Relaxed structures: Nb3C2

In Nb3C2, a fraction x of the Nb atoms was replaced by Ta. Every composition used one cell of 10 atoms with 6 of these sites, and the atoms and the lattice relaxed.

Nb3C2 (P4/mbm), relaxed in AM05 (VASP):
{"group": "P4/mbm", "cell": {"a": 6.119, "c": 3.141}, "sites": [["C", "4g", 0.1487, 0.3513, 0], ["Nb", "2a", 0, 0, 0], ["Nb", "4h", 0.1571, 0.6571, 0.5]]}

Nb3C2 (P4/mbm), relaxed in mBEEF (VASP):
{"group": "P4/mbm", "cell": {"a": 6.134, "c": 3.161}, "sites": [["C", "4g", 0.1513, 0.3487, 0], ["Nb", "2a", 0, 0, 0], ["Nb", "4h", 0.1569, 0.6569, 0.5]]}

TaNb2C2 (P4/mbm), relaxed in PBEsol (our DFT code):
{"group": "P4/mbm", "cell": {"a": 6.137, "c": 3.149}, "sites": [["C", "4g", 0.1517, 0.3483, 0], ["Nb", "4h", 0.156, 0.656, 0.5], ["Ta", "2a", 0, 0, 0]]}

TaNb2C2 (P4/mbm), relaxed in AM05 (VASP):
{"group": "P4/mbm", "cell": {"a": 6.127, "c": 3.14}, "sites": [["C", "4g", 0.1508, 0.3492, 0], ["Nb", "4h", 0.1561, 0.6561, 0.5], ["Ta", "2a", 0, 0, 0]]}

TaNb2C2 (P4/mbm), relaxed in r2SCAN+SOC (our DFT code):
{"group": "P4/mbm", "cell": {"a": 6.175, "c": 3.178}, "sites": [["C", "4g", 0.1543, 0.3457, 0], ["Nb", "4h", 0.1557, 0.6557, 0.5], ["Ta", "2a", 0, 0, 0]]}

Ta3Nb3C4 (Amm2), relaxed in PBEsol (our DFT code):
{"group": "Amm2", "cell": {"a": 3.134, "b": 8.678, "c": 8.693}, "sites": [["C", "2a", 0, 0, 0.3542], ["C", "2a", 0, 0, 0.649], ["C", "4d", 0, 0.1496, 0.998], ["Nb", "2b", 0.5, 0, 0.1584], ["Nb", "4d", 0, 0.2491, 0.2493], ["Ta", "2b", 0.5, 0, 0.8446], ["Ta", "4e", 0.5, 0.1574, 0.4996]]}

Ta3Nb3C4 (Amm2), relaxed in AM05 (VASP):
{"group": "Amm2", "cell": {"a": 3.13, "b": 8.661, "c": 8.675}, "sites": [["C", "2a", 0, 0, 0.3545], ["C", "2a", 0, 0, 0.6483], ["C", "4d", 0, 0.1488, 0.9982], ["Nb", "2b", 0.5, 0, 0.1584], ["Nb", "4d", 0, 0.2491, 0.2494], ["Ta", "2b", 0.5, 0, 0.8443], ["Ta", "4e", 0.5, 0.1576, 0.4996]]}

Ta3Nb3C4 (Amm2), relaxed in r2SCAN+SOC (our DFT code):
{"group": "Amm2", "cell": {"a": 3.154, "b": 8.735, "c": 8.751}, "sites": [["C", "2a", 0, 0, 0.3532], ["C", "2a", 0, 0, 0.6509], ["C", "4d", 0, 0.1516, 0.9976], ["Nb", "2b", 0.5, 0, 0.1581], ["Nb", "4d", 0, 0.2491, 0.2492], ["Ta", "2b", 0.5, 0, 0.8454], ["Ta", "4e", 0.5, 0.1568, 0.4994]]}

Ta3Nb3C4 (Amm2), relaxed in mBEEF (VASP):
{"group": "Amm2", "cell": {"a": 3.138, "b": 8.665, "c": 8.676}, "sites": [["C", "2a", 0, 0, 0.3538], ["C", "2a", 0, 0, 0.6501], ["C", "4d", 0, 0.1509, 0.9979], ["Nb", "2b", 0.5, 0, 0.1582], ["Nb", "4d", 0, 0.2494, 0.2493], ["Ta", "2b", 0.5, 0, 0.8448], ["Ta", "4e", 0.5, 0.1571, 0.4994]]}

Ta3Nb3C4 (Amm2), relaxed in HSE06 (our DFT code):
{"group": "Amm2", "cell": {"a": 3.15, "b": 8.692, "c": 8.701}, "sites": [["C", "2a", 0, 0, 0.3534], ["C", "2a", 0, 0, 0.6497], ["C", "4d", 0, 0.1502, 0.9979], ["Nb", "2b", 0.5, 0, 0.1583], ["Nb", "4d", 0, 0.249, 0.2492], ["Ta", "2b", 0.5, 0, 0.8457], ["Ta", "4e", 0.5, 0.1569, 0.4994]]}

Ta5NbC4 (P4/m), relaxed in PBEsol (our DFT code):
{"group": "P4/m", "cell": {"a": 6.149, "c": 3.127}, "sites": [["C", "4j", 0.1467, 0.3485, 0], ["Nb", "1c", 0.5, 0.5, 0], ["Ta", "1a", 0, 0, 0], ["Ta", "4k", 0.1581, 0.6554, 0.5]]}

Ta5NbC4 (P4/m), relaxed in AM05 (VASP):
{"group": "P4/m", "cell": {"a": 6.14, "c": 3.123}, "sites": [["C", "4j", 0.1464, 0.3495, 0], ["Nb", "1c", 0.5, 0.5, 0], ["Ta", "1a", 0, 0, 0], ["Ta", "4k", 0.1581, 0.6555, 0.5]]}

Ta5NbC4 (P4/m), relaxed in r2SCAN+SOC (our DFT code):
{"group": "P4/m", "cell": {"a": 6.185, "c": 3.145}, "sites": [["C", "4j", 0.1474, 0.346, 0], ["Nb", "1c", 0.5, 0.5, 0], ["Ta", "1a", 0, 0, 0], ["Ta", "4k", 0.1577, 0.6547, 0.5]]}

Ta3C2 (P4/mbm), relaxed in PBEsol (our DFT code):
{"group": "P4/mbm", "cell": {"a": 6.152, "c": 3.127}, "sites": [["C", "4g", 0.1498, 0.3502, 0], ["Ta", "2a", 0, 0, 0], ["Ta", "4h", 0.1562, 0.6562, 0.5]]}

Ta3C2 (P4/mbm), relaxed in AM05 (VASP):
{"group": "P4/mbm", "cell": {"a": 6.144, "c": 3.122}, "sites": [["C", "4g", 0.1491, 0.3509, 0], ["Ta", "2a", 0, 0, 0], ["Ta", "4h", 0.1562, 0.6562, 0.5]]}

Ta3C2 (P4/mbm), relaxed in r2SCAN+SOC (our DFT code):
{"group": "P4/mbm", "cell": {"a": 6.184, "c": 3.143}, "sites": [["C", "4g", 0.1514, 0.3486, 0], ["Ta", "2a", 0, 0, 0], ["Ta", "4h", 0.1556, 0.6556, 0.5]]}

Ta3C2 (P4/mbm), relaxed in mBEEF (VASP):
{"group": "P4/mbm", "cell": {"a": 6.125, "c": 3.128}, "sites": [["C", "4g", 0.1509, 0.3491, 0], ["Ta", "2a", 0, 0, 0], ["Ta", "4h", 0.1562, 0.6562, 0.5]]}

Ta3C2 (P4/mbm), relaxed in HSE06 (our DFT code):
{"group": "P4/mbm", "cell": {"a": 6.167, "c": 3.137}, "sites": [["C", "4g", 0.1502, 0.3498, 0], ["Ta", "2a", 0, 0, 0], ["Ta", "4h", 0.1552, 0.6552, 0.5]]}
